Computed properties of Mg3Pt2Sn2 (R-3m)

Mg3Pt2Sn2 was built from Mg3Ni2In2 (R-3m) by replacing Ni by Pt, then replacing In by Sn.

r2SCAN: meta-GGA DFT (our DFT code), gave the structure
HSE06: hybrid DFT (our DFT code), relaxed for itself
PBEsol: plane-wave DFT (our DFT code), relaxed for itself
PET-OMat-S: machine-learned potential, relaxed for itself

Computing times, on virtual CPUs of a shared AMD EPYC server
Method | k-points | One run
r2SCAN (our DFT code) | 9×9×9 | 63 s on 1 CPU
PBEsol (our DFT code) | 9×9×9 | 51 s on 1 CPU
rSCAN (VASP) | 9×9×9 | not given
HSE06 (our DFT code) | 7×7×7 | 52 s on 6 CPUs
PET-OMat-S | n/a | under 1 s on 1 CPU
One run is the wall time to compute the 7-atom cell from scratch, at fixed geometry with those k-points, plus any analysis of its bands, orbitals and charges, which differs between methods.

A machine-learned potential finds that this structure, once disturbed, distorts and gains at least 8 meV per atom. HSE06 tends to make a metal's bands too wide and its moments too large, so a GGA is often nearer to measurement. The density of states is a broadened average over interpolated bands, and can be 20% or more from the value at the Fermi level itself.

Property | Method and value
Formation energy (eV/atom) | r2SCAN gives −0.589, HSE06 gives −0.648, PBEsol gives −0.570, PET-OMat-S gives −0.554
Volume per atom (Å³) | r2SCAN gives 19.29, HSE06 gives 19.12, PBEsol gives 19.10, PET-OMat-S gives 19.79
Density of states at E_F (states/eV per atom) | r2SCAN gives 0.26, HSE06 gives 0.27, PBEsol gives 0.27
Highest phonon at Γ (cm⁻¹) | HSE06 gives 321, PBEsol gives 311, PET-OMat-S gives 302

It has no band gap in r2SCAN. It has none in HSE06 either. Local-orbital optB88-vdW in the program CP2K has no result, as it failed a test of convergence.

At 0 K, r2SCAN finds almost no stiffness against one strain.

data_Mg3Pt2Sn2
_symmetry_space_group_name_H-M 'R-3m'
_symmetry_Int_Tables_number 166
_cell_length_a 4.611
_cell_length_b 4.611
_cell_length_c 22.001
_cell_angle_alpha 90
_cell_angle_beta 90
_cell_angle_gamma 120
loop_
_atom_site_label
_atom_site_fract_x
_atom_site_fract_y
_atom_site_fract_z
Mg1 0 0 0
Mg2 0 0 0.1345
Pt1 0 0 0.2577
Sn1 0 0 0.3969